Relaxed structures: Bi2Sb2Se3Te3

One point defect at a time was put into a sheet of Bi2Sb2Se3Te3: Se vacancy (next to 3 Bi and 3 Sb); Te vacancy (next to 3 Bi); Te vacancy (next to 3 Sb). The perfect cell has 20 atoms. Its lattice was held, and the atoms relaxed.

A sheet of Bi2Sb2Se3Te3, relaxed in PBE (VASP):
20
Lattice="-4.2447 7.3243 0 -4.2447 -7.3243 0 0 0 20.652" pbc="T T F"
Te -6.367 1.218 6.497
Te -2.122 1.218 6.497
Se -4.245 -2.396 6.912
Se -4.245 4.929 6.912
Bi -4.245 -4.887 8.327
Bi -4.245 2.437 8.327
Bi -6.367 -1.167 8.449
Bi -2.122 -1.167 8.449
Se -4.245 -7.311 10.439
Se -4.245 0.013 10.439
Te -6.367 3.659 10.426
Te -2.122 3.659 10.426
Sb -6.367 1.188 12.287
Sb -2.122 1.188 12.287
Sb -4.245 -2.468 12.438
Sb -4.245 4.857 12.438
Se -4.245 -4.915 13.775
Se -4.245 2.409 13.775
Te -6.367 -1.233 14.163
Te -2.122 -1.233 14.163

A neutral Se vacancy (next to 3 Bi and 3 Sb) in a sheet of Bi2Sb2Se3Te3, 20-atom cell, relaxed in PBE (VASP):
19
Lattice="-4.2447 7.3243 0 -4.2447 -7.3243 0 0 0 20.652" pbc="T T F"
Te -6.356 1.248 6.411
Te -2.155 1.156 6.553
Se -4.213 -2.387 6.838
Se -4.264 4.969 6.919
Bi -4.299 -4.805 8.21
Bi -6.323 -1.246 8.185
Bi -4.257 2.487 8.305
Bi -2.008 -0.964 8.827
Se -4.193 0.018 10.421
Te -2.134 3.65 10.376
Te -2.142 -3.678 10.467
Sb -1.996 0.895 11.778
Sb -4.265 -2.534 12.486
Sb -6.371 1.291 12.612
Sb -4.331 4.746 12.586
Se -4.245 -4.929 13.806
Se -4.365 2.426 13.927
Te -2.16 -1.161 14.072
Te -6.372 -1.27 14.279

A neutral Te vacancy (next to 3 Bi) in a sheet of Bi2Sb2Se3Te3, 20-atom cell, relaxed in PBE (VASP):
19
Lattice="-4.2447 7.3243 0 -4.2447 -7.3243 0 0 0 20.652" pbc="T T F"
Te -2.122 1.273 6.541
Se -4.235 -2.445 6.949
Se -4.255 4.879 6.949
Bi -2.122 -1.192 8.317
Bi -4.103 -4.955 8.364
Bi -4.386 2.369 8.364
Bi -6.367 -1.107 8.561
Te -2.122 3.624 10.304
Te -2.122 -3.611 10.449
Se -8.421 0.015 10.447
Se -4.313 0.015 10.447
Sb -6.367 1.172 12.2
Sb -4.288 -2.467 12.432
Sb -2.122 1.236 12.391
Sb -4.202 4.857 12.432
Se -4.28 -4.897 13.764
Se -4.21 2.427 13.764
Te -6.367 -1.173 14.148
Te -2.122 -1.242 14.113

A neutral Te vacancy (next to 3 Sb) in a sheet of Bi2Sb2Se3Te3, 20-atom cell, relaxed in PBE (VASP):
19
Lattice="-4.2447 7.3243 0 -4.2447 -7.3243 0 0 0 20.652" pbc="T T F"
Te -6.367 1.248 6.535
Te -2.122 1.183 6.506
Se -4.239 -2.418 6.902
Se -4.25 4.906 6.902
Bi -4.286 -4.889 8.347
Bi -6.367 -1.189 8.296
Bi -4.203 2.435 8.347
Bi -2.122 -1.179 8.505
Se -4.173 0.028 10.409
Se -0.072 0.028 10.409
Te -6.367 3.63 10.419
Te -6.367 -3.624 10.552
Sb -2.122 1.155 12.051
Sb -6.367 1.209 12.434
Sb -4.075 -2.459 12.494
Sb -4.415 4.865 12.494
Se -4.19 -4.868 13.755
Se -4.299 2.456 13.755
Te -6.367 -1.282 14.145
